Relaxed structures: TiSi2O6

In TiSi2O6, one O atom in 24 (site 3 of 3) was replaced by N, F or P. All runs used one cell of 36 atoms, in which the atoms and the lattice relaxed.

N substituting for O (site 3 of 3) in TiSi2O6 (C2), 1 in 24, spin-polarized, relaxed in PBE:
36
Lattice="5.0432 -0.1306 5.7808 -5.0809 -0.1036 5.8144 0.0255 -9.4846 -0.0026" pbc="T T T"
O 0.912 -3.795 1.135
Si -1.198 -7.163 1.974
Si 1.343 -2.456 1.965
O 0.309 -7.393 2.571
O -2.219 -6.87 3.21
O 0.289 -2.159 3.175
Si 1.354 -7.184 3.808
Si -1.199 -2.406 3.793
N 0.893 -5.778 4.683
O -1.628 -1.103 4.673
O 3.387 -1.1 4.682
O -3.655 -8.454 4.808
O 1.346 -8.466 4.827
O -1.185 -3.735 4.753
O 3.934 -3.71 4.8
Ti 4.92 -4.882 5.771
Ti -0.236 -4.829 5.849
Ti -2.68 -0.131 5.786
Ti 2.347 -0.125 5.804
O 3.872 -6.014 6.737
O -1.233 -6.021 6.814
O -3.701 -1.279 6.761
O 1.31 -1.263 6.76
O -1.614 -8.663 6.914
O 3.402 -8.634 6.935
O 0.802 -3.876 7.001
Si -1.194 -7.337 7.773
Si 1.283 -2.536 7.788
O 0.312 -7.56 8.365
O -2.249 -2.793 8.406
O 2.792 -2.781 8.355
O -2.217 -7.136 9.026
O 0.272 -2.208 9.03
Si 1.336 -7.279 9.604
Si -1.215 -2.505 9.636
O 0.868 -5.971 10.463

F substituting for O (site 3 of 3) in TiSi2O6 (C2), 1 in 24, spin-polarized, relaxed in PBE:
36
Lattice="5.0842 -0.0563 5.9007 -5.0788 -0.0852 5.8959 -0.0271 -9.589 -0.0808" pbc="T T T"
Si -1.335 -7.224 1.838
Si 1.388 -2.469 1.942
O 0.11 -7.647 2.48
O -2.347 -2.566 2.732
O -2.391 -6.912 3.033
O 0.239 -2.061 3.012
Si 1.209 -7.376 3.628
Si -1.146 -2.363 3.818
F 0.744 -6.015 4.404
O 1.23 -8.556 4.729
O -4.134 -5.886 4.749
O -0.972 -3.69 4.728
O -1.454 -1.047 4.746
O 3.281 -1.116 4.832
O -3.469 -8.462 4.93
O 4.019 -3.682 4.89
Ti 2.252 -9.637 5.804
Ti 5.024 -4.834 5.869
Ti -2.482 -0.121 5.911
Ti -0.248 -4.7 6.096
O 3.268 -8.531 6.812
O 3.939 -5.945 6.818
O -3.529 -1.32 6.78
O -0.936 -6.244 6.857
O -4.093 -3.914 7.014
O 1.309 -1.096 6.985
O -1.511 -8.841 7.072
O 0.731 -3.69 7.256
Si -1.175 -7.465 7.887
Si 1.251 -2.362 8.031
O -2.278 -2.808 8.623
O 0.146 -7.723 8.799
O -2.421 -7.124 8.907
O 0.21 -2 9.237
Si 1.345 -7.284 9.799
Si -1.24 -2.449 9.832

P substituting for O (site 3 of 3) in TiSi2O6 (C2), 1 in 24, spin-polarized, relaxed in PBE:
36
Lattice="5.0591 -0.0895 5.8012 -5.1371 -0.0046 5.871 0.0806 -9.5477 -0.1201" pbc="T T T"
Si -1.231 -7.126 1.902
Si 1.385 -2.488 1.969
O 0.237 -7.492 2.508
O 0.172 -2.232 3.033
O -2.253 -6.765 3.122
Si 1.395 -7.299 3.643
Si -1.286 -2.417 3.738
P 1.459 -5.26 4.505
O -1.678 -1.062 4.557
O 1.288 -8.514 4.742
O -3.544 -8.39 4.808
O -1.279 -3.68 4.783
O 3.411 -0.979 4.774
O 4.154 -3.553 4.884
Ti 2.372 -9.581 5.728
Ti 5.084 -4.838 5.756
Ti -2.633 -0.112 5.773
Ti -0.386 -4.729 5.965
O -1.364 -8.827 6.736
O -1.204 -6.179 6.694
O 3.975 -5.914 6.719
O -3.65 -1.235 6.794
O 1.279 -1.23 6.753
O 3.303 -8.509 6.859
O -4.016 -3.873 6.991
O 0.497 -3.755 7.2
Si -1.13 -7.5 7.661
Si 1.159 -2.416 7.864
O 0.323 -7.574 8.394
O 2.65 -2.797 8.393
O -2.327 -2.63 8.624
O -2.281 -7.468 8.799
O 0.206 -1.897 9.083
Si 1.359 -7.201 9.598
Si -1.229 -2.269 9.775
O 0.852 -5.896 10.448
